Relaxed structures: BaPd4Bi2

One point defect at a time was put into BaPd4Bi2: Pd-on-Ba antisite; Bi vacancy. The perfect cell has 28 atoms. Its lattice was held, and the atoms relaxed.

A neutral Pd-on-Ba antisite in BaPd4Bi2 (P42/mnm), 28-atom cell, relaxed in r2SCAN:
28
Lattice="0 0 8.3774 8.6546 0 0 0 8.6546 0" pbc="T T T"
Pd 4.876 1.347 0.033
Bi 1.899 1.898 0.043
Pd 7.302 3.772 0.033
Pd 1.348 4.875 0.033
Bi 6.751 6.749 0.043
Pd 3.773 7.301 0.033
Ba 4.324 4.324 1.94
Bi 6.796 1.852 1.978
Bi 1.853 6.795 1.977
Pd 3.132 0.707 2.189
Pd 0.708 3.13 2.189
Pd 7.941 5.517 2.189
Pd 5.518 7.941 2.189
Ba 8.652 8.651 4.134
Pd 5.108 1.295 4.226
Bi 2.456 2.455 4.222
Pd 7.353 3.54 4.226
Pd 1.297 5.106 4.225
Bi 6.194 6.192 4.222
Pd 3.542 7.352 4.225
Pd 3.099 0.688 6.263
Pd 0.69 3.099 6.263
Pd 7.96 5.55 6.263
Pd 5.55 7.958 6.263
Bi 6.784 1.865 6.467
Ba 4.327 4.322 6.485
Bi 1.868 6.78 6.466
Pd -0.001 8.649 7.385

A neutral Pd-on-Ba antisite in BaPd4Bi2 (P42/mnm), 28-atom cell, relaxed in PBEsol:
28
Lattice="0 0 8.4415 8.4594 0 0 0 8.4594 0" pbc="T T T"
Pd 4.783 1.309 0.031
Pd 7.144 3.67 0.031
Pd 1.309 4.781 0.031
Pd 3.672 7.145 0.031
Bi 1.847 1.845 0.056
Bi 6.608 6.607 0.056
Ba 4.227 4.226 1.926
Bi 6.685 1.769 1.97
Bi 1.77 6.683 1.969
Pd 3.075 0.739 2.218
Pd 0.741 3.073 2.218
Pd 7.714 5.378 2.218
Pd 5.38 7.713 2.218
Pd 5.031 1.236 4.249
Pd 7.217 3.422 4.249
Pd 1.238 5.03 4.248
Pd 3.424 7.215 4.248
Ba 8.457 8.455 4.194
Bi 2.445 2.444 4.266
Bi 6.01 6.008 4.266
Pd 3.03 0.71 6.311
Pd 0.712 3.028 6.311
Pd 7.743 5.424 6.311
Pd 5.425 7.742 6.311
Bi 6.625 1.828 6.499
Bi 1.831 6.623 6.499
Ba 4.228 4.226 6.59
Pd 8.457 8.455 7.416

A neutral Bi vacancy in BaPd4Bi2 (P42/mnm), 28-atom cell, relaxed in r2SCAN:
{"group": "Amm2", "cell": {"a": 8.377, "b": 12.239, "c": 12.239}, "sites": [["Ba", "2a", 0, 0, 0.1254], ["Ba", "2b", 0.5, 0, 0.9818], ["Ba", "4c", 0.232, 0, 0.4747], ["Bi", "2a", 0, 0, 0.7367], ["Bi", "2b", 0.5, 0, 0.2621], ["Bi", "2b", 0.5, 0, 0.6987], ["Bi", "8f", 0.2389, 0.2151, 0.9974], ["Pd", "4d", 0, 0.2136, 0.6355], ["Pd", "4d", 0, 0.2188, 0.356], ["Pd", "4e", 0.5, 0.2138, 0.6236], ["Pd", "4e", 0.5, 0.2252, 0.37], ["Pd", "8f", 0.2552, 0.1299, 0.7764], ["Pd", "8f", 0.2639, 0.1537, 0.2251]]}

A neutral Bi vacancy in BaPd4Bi2 (P42/mnm), 28-atom cell, relaxed in PBEsol:
{"group": "Amm2", "cell": {"a": 8.441, "b": 11.963, "c": 11.963}, "sites": [["Ba", "2a", 0, 0, 0.1108], ["Ba", "2b", 0.5, 0, 0.9814], ["Ba", "4c", 0.2253, 0, 0.4746], ["Bi", "2a", 0, 0, 0.7412], ["Bi", "2b", 0.5, 0, 0.2661], ["Bi", "2b", 0.5, 0, 0.6947], ["Bi", "8f", 0.2423, 0.2142, 0.9978], ["Pd", "4d", 0, 0.2159, 0.6347], ["Pd", "4d", 0, 0.2196, 0.3592], ["Pd", "4e", 0.5, 0.2218, 0.6285], ["Pd", "4e", 0.5, 0.2249, 0.3679], ["Pd", "8f", 0.2558, 0.1312, 0.7736], ["Pd", "8f", 0.2565, 0.1467, 0.2277]]}
